Relaxed structures: AlSb

A uniaxial stress strained AlSb along [111]. Positive strain is tensile. The atoms and the rest of the lattice relaxed, so that the only stress is the imposed one.

AlSb (F-43m), -1% uniaxial strain along [111], relaxed in PBEsol (VASP):
{"group": "R3m", "cell": {"a": 4.372, "c": 10.577}, "sites": [["Al", "3a", 0, 0, 0.9993], ["Sb", "3a", 0, 0, 0.2507]]}

AlSb (F-43m), -0.5% uniaxial strain along [111], relaxed in PBEsol (VASP):
{"group": "R3m", "cell": {"a": 4.367, "c": 10.63}, "sites": [["Al", "3a", 0, 0, 0.9997], ["Sb", "3a", 0, 0, 0.2503]]}

AlSb (F-43m), +0.5% uniaxial strain along [111], relaxed in PBEsol (VASP):
{"group": "R3m", "cell": {"a": 4.357, "c": 10.737}, "sites": [["Al", "3a", 0, 0, 0.0003], ["Sb", "3a", 0, 0, 0.2497]]}

AlSb (F-43m), +1% uniaxial strain along [111], relaxed in PBEsol (VASP):
{"group": "R3m", "cell": {"a": 4.352, "c": 10.791}, "sites": [["Al", "3a", 0, 0, 0.9994], ["Sb", "3a", 0, 0, 0.7506]]}

AlSb (F-43m), +1% uniaxial strain along [111], other dimensions held, relaxed in PBEsol (VASP):
{"group": "R3m", "cell": {"a": 4.362, "c": 10.791}, "sites": [["Al", "3a", 0, 0, 0.9995], ["Sb", "3a", 0, 0, 0.7505]]}
